Relaxed structures: Zn2SSe

In Zn2SSe, every Zn atom was replaced by Mg, Cd or Hg. Each began in the structure of Zn2SSe, and the atoms and the lattice relaxed within its symmetry.

Zn2SSe (Cm), relaxed in PBEsol (VASP):
{"group": "Cm", "cell": {"a": 14.408, "b": 3.883, "c": 9.268, "beta": 105.7}, "sites": [["S", "2a", 0.0695, 0.5, 0.7676], ["S", "2a", 0.2368, 0, 0.0903], ["S", "2a", 0.3473, 0.5, 0.8233], ["Se", "2a", 0.0143, 0.5, 0.1482], ["Se", "2a", 0.1794, 0, 0.4888], ["Se", "2a", 0.4016, 0.5, 0.4323], ["Zn", "2a", 0.0557, 0, 0.6217], ["Zn", "2a", 0.1171, 0, 0.2165], ["Zn", "2a", 0.2221, 0.5, 0.943], ["Zn", "2a", 0.2792, 0.5, 0.5672], ["Zn", "2a", 0.385, 0, 0.2712], ["Zn", "2a", 0.442, 0, 0.8798]]}

Mg2SSe (Cm), relaxed in PBEsol (VASP):
{"group": "Cm", "cell": {"a": 14.999, "b": 4.121, "c": 9.729, "beta": 104.43}, "sites": [["Mg", "2a", 0.0544, 0, 0.6233], ["Mg", "2a", 0.1163, 0, 0.2176], ["Mg", "2a", 0.2208, 0.5, 0.9446], ["Mg", "2a", 0.278, 0.5, 0.5677], ["Mg", "2a", 0.3845, 0, 0.2722], ["Mg", "2a", 0.4406, 0, 0.8807], ["S", "2a", 0.0705, 0.5, 0.767], ["S", "2a", 0.2382, 0, 0.089], ["S", "2a", 0.3479, 0.5, 0.8225], ["Se", "2a", 0.0157, 0.5, 0.1463], ["Se", "2a", 0.1802, 0, 0.4878], ["Se", "2a", 0.4029, 0.5, 0.4314]]}

Cd2SSe (Cm), relaxed in PBEsol (VASP):
{"group": "Cm", "cell": {"a": 15.565, "b": 4.218, "c": 10.038, "beta": 105.32}, "sites": [["Cd", "2a", 0.0552, 0, 0.6213], ["Cd", "2a", 0.1166, 0, 0.217], ["Cd", "2a", 0.2216, 0.5, 0.9435], ["Cd", "2a", 0.2786, 0.5, 0.5667], ["Cd", "2a", 0.3855, 0, 0.2722], ["Cd", "2a", 0.4417, 0, 0.8807], ["S", "2a", 0.0699, 0.5, 0.7673], ["S", "2a", 0.2374, 0, 0.09], ["S", "2a", 0.3475, 0.5, 0.8235], ["Se", "2a", 0.0147, 0.5, 0.1479], ["Se", "2a", 0.1793, 0, 0.4877], ["Se", "2a", 0.402, 0.5, 0.4321]]}

Hg2SSe (Cm), relaxed in PBEsol (VASP):
{"group": "Cm", "cell": {"a": 15.724, "b": 4.255, "c": 10.139, "beta": 105.42}, "sites": [["Hg", "2a", 0.0549, 0, 0.6205], ["Hg", "2a", 0.1174, 0, 0.2164], ["Hg", "2a", 0.2208, 0.5, 0.9431], ["Hg", "2a", 0.2783, 0.5, 0.5682], ["Hg", "2a", 0.3861, 0, 0.2726], ["Hg", "2a", 0.4417, 0, 0.8808], ["S", "2a", 0.0697, 0.5, 0.7668], ["S", "2a", 0.2379, 0, 0.0898], ["S", "2a", 0.3476, 0.5, 0.8239], ["Se", "2a", 0.015, 0.5, 0.1482], ["Se", "2a", 0.1792, 0, 0.4872], ["Se", "2a", 0.4014, 0.5, 0.4323]]}
